Ti2MoMn (P2/m)

Ti2MoMn was modelled from Ti2MoFe (P2/m; itself made from NbRe by substitution) by replacing Fe by Mn.

How was it computed?
Structure relaxed by PBE in the program GPAW. Relaxed separately: PBEsol (VASP).

Computing times, on virtual CPUs of a shared server
Method | k-points | One run
PBE (GPAW) | 15×10×8 | 1.9 min on 8 CPUs
PBEsol (VASP) | 15×10×8 | not given
One run is the wall time to compute the 4-atom cell from scratch, at fixed geometry with those k-points, plus any analysis of its bands, orbitals and charges, which differs between methods.

The density of states is a broadened average over interpolated bands, and can be 20% or more from the value at the Fermi level itself. The properties listed below are for a state with no moment on Mn. The formation energy's elemental references include antiferromagnetic fcc Mn. The Fermi velocity is from interpolated bands, which at times puts it 10 to 20% too low.

Where are the atoms?
The crystal is monoclinic (P2/m). Its primitive cell in POSCAR format:
Ti2MoMn
1.0
-0.396 0 -2.7474
0 4.148 0
5.1339 0 0.0126
Ti Mn Mo
2 1 1
Direct
0.7433 0 0.7614
0.2567 0 0.2386
0.5 0.5 0
0 0.5 0.5

What does the calculation predict?
Formation energy (eV/atom): PBE gives −0.049, PBEsol gives −0.074
Volume per atom (Å³): PBE gives 14.62, PBEsol gives 14.06
Density of states at E_F (states/eV per atom): PBE gives 1.22, PBEsol gives 1.15
Mean Fermi velocity (10⁵ m/s): PBE gives 3.3, PBEsol gives 3.4

It has no band gap in PBE, and the states at the Fermi level are mainly Ti d and Mn d. The machine-learned potential SevenNet-0 has no result, as it relaxes the parent to another structure.